Relaxed structures: SnSi7

In SnSi7, every Sn atom was replaced by C or Ge. Each began in the structure of SnSi7, and the atoms and the lattice relaxed within its symmetry.

CSi7 (Cm), relaxed in PBEsol (VASP):
{"group": "Cm", "cell": {"a": 12.139, "b": 3.63, "c": 6.345, "beta": 100.13}, "sites": [["C", "2a", 0.1242, 0.5, 0.8766], ["Si", "2a", 0.0682, 0.5, 0.1459], ["Si", "2a", 0.0744, 0, 0.7288], ["Si", "2a", 0.1261, 0, 0.3742], ["Si", "2a", 0.2841, 0.5, 0.9311], ["Si", "2a", 0.3217, 0, 0.438], ["Si", "2a", 0.3724, 0, 0.1084], ["Si", "2a", 0.3789, 0.5, 0.647]]}

GeSi7 (Cm), held on the lattice of SnSi7, relaxed in PBEsol (VASP):
{"group": "Cm", "cell": {"a": 13.056, "b": 3.934, "c": 6.825, "beta": 99.93}, "sites": [["Ge", "2a", 0.125, 0.5, 0.8749], ["Si", "2a", 0.0609, 0, 0.6827], ["Si", "2a", 0.0619, 0.5, 0.1916], ["Si", "2a", 0.1249, 0, 0.3751], ["Si", "2a", 0.3118, 0, 0.4374], ["Si", "2a", 0.3153, 0.5, 0.9383], ["Si", "2a", 0.3746, 0.5, 0.6236], ["Si", "2a", 0.3755, 0, 0.1264]]}
